Relaxed structures: BaMn2As2

In BaMn2As2, the spins of the Mn atoms were started parallel, alternating in sign from one plane of Mn to the next, or absent. Indices refer to the conventional cell of the ordered crystal (I4/mmm). The atoms, the lattice and the sizes of the moments relaxed in each state.

BaMn2As2 (I4/mmm), spins ferromagnetic, relaxed in PBE (VASP):
{"group": "I4/mmm", "cell": {"a": 3.898, "c": 13.485}, "sites": [["As", "4e", 0, 0, 0.3558], ["Ba", "2a", 0, 0, 0], ["Mn", "4d", 0, 0.5, 0.25]]}

BaMn2As2 (I4/mmm), spins ferromagnetic, relaxed in PBEsol (GPAW):
{"group": "I4/mmm", "cell": {"a": 3.845, "c": 13.257}, "sites": [["As", "4e", 0, 0, 0.3556], ["Ba", "2a", 0, 0, 0], ["Mn", "4d", 0, 0.5, 0.25]]}

BaMn2As2 (I4/mmm), spins alternating (001) planes, relaxed in PBE (VASP):
{"group": "I4/mmm", "cell": {"a": 3.897, "c": 13.474}, "sites": [["As", "4e", 0, 0, 0.3557], ["Ba", "2a", 0, 0, 0], ["Mn", "4d", 0, 0.5, 0.25]]}

BaMn2As2 (I4/mmm), spins alternating (100) planes, relaxed in PBE (VASP):
{"group": "I4/mmm", "cell": {"a": 4.094, "c": 13.447}, "sites": [["As", "4e", 0, 0, 0.3578], ["Ba", "2a", 0, 0, 0], ["Mn", "4d", 0, 0.5, 0.25]]}

BaMn2As2 (started in I4/mmm), spins alternating (110) planes, relaxed in PBE (VASP):
{"group": "Fmmm", "cell": {"a": 5.794, "b": 5.973, "c": 13.163}, "sites": [["As", "8i", 0, 0, 0.3572], ["Ba", "4a", 0, 0, 0], ["Mn", "8f", 0.25, 0.25, 0.25]]}

BaMn2As2 (I4/mmm), no spin, relaxed in PBE (VASP):
{"group": "I4/mmm", "cell": {"a": 3.883, "c": 13.278}, "sites": [["As", "4e", 0, 0, 0.3519], ["Ba", "2a", 0, 0, 0], ["Mn", "4d", 0, 0.5, 0.25]]}

BaMn2As2 (I4/mmm), no spin, relaxed in PBEsol (GPAW):
{"group": "I4/mmm", "cell": {"a": 3.833, "c": 13.113}, "sites": [["As", "4e", 0, 0, 0.3528], ["Ba", "2a", 0, 0, 0], ["Mn", "4d", 0, 0.5, 0.25]]}
